Relaxed structures: Al4PAsSb2

One point defect at a time was put into Al4PAsSb2: As vacancy; Al-on-Sb antisite. The perfect cell has 48 atoms. Its lattice was held, and the atoms relaxed.

Al4PAsSb2 (Amm2), relaxed in PBEsol (our DFT code):
{"group": "Amm2", "cell": {"a": 4.144, "b": 8.285, "c": 11.727}, "sites": [["Al", "2a", 0, 0, 0.4862], ["Al", "2a", 0, 0, 0.9902], ["Al", "4e", 0.5, 0.2442, 0.2618], ["As", "2b", 0.5, 0, 0.8742], ["P", "2b", 0.5, 0, 0.3756], ["Sb", "4d", 0, 0.2495, 0.6251]]}

A neutral As vacancy in Al4PAsSb2 (Amm2), 48-atom cell, relaxed in PBEsol (our DFT code):
{"group": "C2", "cell": {"a": 18.53, "b": 11.727, "c": 11.719, "beta": 108.45}, "sites": [["Al", "4c", 0.0663, 0.8692, 0.9039], ["Al", "4c", 0.0679, 0.7104, 0.1671], ["Al", "4c", 0.0813, 0.172, 0.1572], ["Al", "4c", 0.0827, 0.4077, 0.9184], ["Al", "4c", 0.0845, 0.6784, 0.6602], ["Al", "4c", 0.0845, 0.9073, 0.4216], ["Al", "4c", 0.0848, 0.4055, 0.4154], ["Al", "4c", 0.0856, 0.1809, 0.6757], ["Al", "4c", 0.244, 0.4156, 0.2432], ["Al", "4c", 0.2451, 0.1698, 0.9942], ["Al", "4c", 0.2466, 0.9022, 0.2445], ["Al", "4c", 0.2477, 0.68, 0.4965], ["As", "2b", 0, 0.2908, 0.5], ["As", "4c", 0.166, 0.2884, 0.3277], ["As", "4c", 0.1719, 0.7876, 0.8332], ["P", "2a", 0, 0.2927, 0], ["P", "2b", 0, 0.7935, 0.5], ["P", "4c", 0.1656, 0.7964, 0.3362], ["P", "4c", 0.1668, 0.2945, 0.8377], ["Sb", "4c", 0.0004, 0.0376, 0.7516], ["Sb", "4c", 0.0005, 0.5455, 0.7482], ["Sb", "4c", 0.1546, 0.5607, 0.0835], ["Sb", "4c", 0.1557, 0.0224, 0.0656], ["Sb", "4c", 0.168, 0.046, 0.5888], ["Sb", "4c", 0.1697, 0.5381, 0.5845]]}

A neutral As vacancy in Al4PAsSb2 (Amm2), 48-atom cell, relaxed in r2SCAN (VASP):
{"group": "C2", "cell": {"a": 18.569, "b": 11.774, "c": 11.743, "beta": 108.45}, "sites": [["Al", "4c", 0.0692, 0.8754, 0.9038], ["Al", "4c", 0.0709, 0.7052, 0.1703], ["Al", "4c", 0.0814, 0.1733, 0.1583], ["Al", "4c", 0.0829, 0.4068, 0.9184], ["Al", "4c", 0.0844, 0.6783, 0.6602], ["Al", "4c", 0.0844, 0.4057, 0.4157], ["Al", "4c", 0.0846, 0.9066, 0.4218], ["Al", "4c", 0.0855, 0.1806, 0.6747], ["Al", "4c", 0.2445, 0.414, 0.2447], ["Al", "4c", 0.2454, 0.1713, 0.9946], ["Al", "4c", 0.2474, 0.9023, 0.2458], ["Al", "4c", 0.2483, 0.6797, 0.497], ["As", "2b", 0, 0.291, 0.5], ["As", "4c", 0.1657, 0.2891, 0.3286], ["As", "4c", 0.1716, 0.7876, 0.8325], ["P", "2a", 0, 0.2923, 0], ["P", "2b", 0, 0.793, 0.5], ["P", "4c", 0.1662, 0.7962, 0.3371], ["P", "4c", 0.1667, 0.2939, 0.8369], ["Sb", "4c", 0.0004, 0.0386, 0.2499], ["Sb", "4c", 0.0012, 0.5446, 0.7482], ["Sb", "4c", 0.1565, 0.5579, 0.0836], ["Sb", "4c", 0.1574, 0.0249, 0.0687], ["Sb", "4c", 0.1678, 0.0453, 0.5884], ["Sb", "4c", 0.1693, 0.5388, 0.5839]]}

A neutral Al-on-Sb antisite in Al4PAsSb2 (Amm2), 48-atom cell, spin-polarized, relaxed in PBEsol (our DFT code):
48
Lattice="8.2874 4.1427 -5.8635 -8.2874 -4.1427 -5.8635 -8.2874 8.2855 0" pbc="T T T"
Al -8.29 8.241 -11.666
Al -4.132 4.148 -11.568
As -2.063 -0.041 -10.307
P -6.193 4.153 -10.262
P -2.036 4.173 -10.314
As -6.246 8.272 -10.277
Al -1.789 2.111 -9.08
Al 1.789 2.16 -9.068
Al -6.072 2.152 -8.903
Al -10.35 6.162 -8.929
Al -6.225 6.174 -8.919
Al -2.06 6.16 -8.924
Sb -8.22 2.125 -7.37
Sb -3.873 2.075 -7.356
Sb -4.137 -2.069 -7.325
Sb 3.876 2.059 -7.333
Sb -8.292 6.249 -7.31
Sb -4.142 6.217 -7.329
Sb 0.006 6.187 -7.312
Al -0.003 2.046 -7.155
Al -8.276 0.05 -5.764
Al 4.109 4.137 -5.756
Al -4.106 0.01 -5.715
Al -12.44 4.142 -5.747
Al -4.097 4.139 -5.747
Al 0.036 4.105 -5.703
Al -8.293 4.166 -5.732
Al -4.193 8.28 -5.689
Al 0.002 8.264 -5.684
Al -0.036 0.029 -5.633
P -6.218 0.052 -4.472
As -10.379 4.136 -4.377
As -6.197 4.129 -4.41
As -2.054 4.163 -4.353
P -6.23 8.251 -4.361
P -2.089 8.296 -4.42
P -2.112 -0.037 -4.338
As 2.104 4.169 -4.324
Al -6.225 2.029 -3.071
Al -2.083 2.024 -3.063
Al 2.079 2.011 -3.062
Al -6.232 6.226 -3.061
Al -2.059 6.291 -3.066
Al -10.512 6.23 -3.026
Sb -4.153 2.077 -1.461
Sb -0.001 2.074 -1.472
Sb -8.356 6.154 -1.498
Sb -4.145 6.211 -1.462

A neutral Al-on-Sb antisite in Al4PAsSb2 (Amm2), 48-atom cell, spin-polarized, relaxed in r2SCAN (VASP) (doubtful):
48
Lattice="8.3049 4.1514 -5.8868 -8.3049 -4.1514 -5.8868 -8.3049 8.3028 0" pbc="T T T"
Al -8.308 8.262 -11.689
Al -4.161 4.162 -11.616
P -2.07 4.18 -10.356
As -2.08 -0.023 -10.34
P -6.227 4.158 -10.301
As -6.236 8.286 -10.329
Al -1.935 2.133 -9.073
Al 1.938 2.141 -9.071
Al -6.16 2.14 -8.955
Al -10.366 6.191 -8.973
Al -6.237 6.195 -8.962
Al -2.069 6.166 -8.966
Al 0 2.049 -7.362
Sb -8.271 2.134 -7.377
Sb -4.016 2.083 -7.387
Sb 4.016 2.061 -7.38
Sb -4.152 6.23 -7.357
Sb 0.001 6.108 -7.337
Sb -12.429 6.23 -7.342
Sb -8.305 6.346 -7.335
Al -8.3 0.041 -5.762
Al -12.448 4.143 -5.77
Al -4.136 4.145 -5.771
Al 4.126 4.134 -5.78
Al -8.307 4.215 -5.77
Al -4.122 0.019 -5.736
Al 0.008 4.02 -5.682
Al 0 8.241 -5.724
Al -4.174 8.306 -5.719
Al -0.007 0.132 -5.629
P -6.222 0.033 -4.478
P -2.101 -0.003 -4.369
As -10.381 4.146 -4.397
As -6.227 4.145 -4.417
As -2.088 4.148 -4.369
As 2.099 4.147 -4.357
P -6.218 8.298 -4.377
P -2.079 8.308 -4.429
Al -6.242 2.02 -3.091
Al -10.453 6.257 -3.063
Al -6.238 6.256 -3.08
Al -2.067 6.29 -3.084
Al -2.099 2.028 -3.048
Al 2.098 2.021 -3.047
Sb -4.181 2.078 -1.456
Sb 0 2.077 -1.466
Sb -8.339 6.164 -1.487
Sb -4.152 6.225 -1.479
